Crystal record: Ca3PClBr2 (P4/mmm)

This crystal was built from Ca3AsClBr2 (P4/mmm) by replacing As by P.

Method
Structure relaxed by HSE06 in the program VASP. Relaxed separately: r2SCAN (VASP), the machine-learned potential SevenNet-0+D3(BJ) and SCAN (VASP).

Computing times, on virtual CPUs of a shared Intel Xeon server
Method | k-points | One run
HSE06 (VASP) | 3×3×3 | 5.1 min on 2 CPUs
r2SCAN (VASP) | 4×4×4 | 1.9 min on 1 CPU
SCAN (VASP) | 4×4×4 | 2.7 min on 1 CPU
DD-r2SCANH (VASP) | 2×2×2 | 2.4 min on 1 CPU
SevenNet-0+D3(BJ) | n/a | under 1 s on 1 CPU
One run is the wall time to compute the 7-atom cell from scratch, at fixed geometry with those k-points, plus any analysis of its bands, orbitals and charges, which differs between methods. One run of DD-r2SCANH (VASP) leaves out the run for its permittivity. Semilocal runs correct the energies, forces and stresses of HSE06 (VASP) for a coarse k-mesh, and a single run's time leaves them out.

The formation energy's elemental references include the Br2 molecule and orthorhombic P. The HSE06 k-mesh is coarse, which can put its gap about 0.05 eV off.

Structure
The crystal is tetragonal, P4/mmm (No. 123), with a = 5.786 Å, c = 5.904 Å. Its sites are Cl 1d (1/2, 1/2, 1/2); Ca 1a (0, 0, 0), 2e (0, 1/2, 1/2); P 1b (0, 0, 1/2); Br 2f (0, 1/2, 0).

Stability
At 0 K, PBEsol in the program GPAW finds no imaginary vibration at the zone centre, though SevenNet-0+D3(BJ) finds a vibration that is very soft or unstable.

Properties
Property | HSE06 | r2SCAN | SevenNet-0+D3(BJ) | SCAN
Band gap (eV) | 2.61 | 2.03 | n/a | 2.03
Formation energy (eV/atom) | −2.014 | −2.169 | −2.033 | −2.161
Volume per atom (Å³) | 28.24 | 28.06 | 27.62 | 27.81
Bulk modulus (GPa) | n/a | n/a | 46 | n/a
Harmonic-mean electron mass (m_e) | 0.415 | 0.425 | n/a | 0.422
Harmonic-mean hole mass (m_e) | 0.45 | 0.46 | n/a | 0.46
Shear modulus (GPa) | n/a | n/a | 22 | n/a
Debye temperature from elasticity (K) | n/a | n/a | 300 | n/a

In HSE06 the gap is direct; the valence edge is mainly P p; the conduction edge is mainly Ca d. HLE16 in the program VASP disagrees on the harmonic-mean electron mass, giving 0.639 m_e.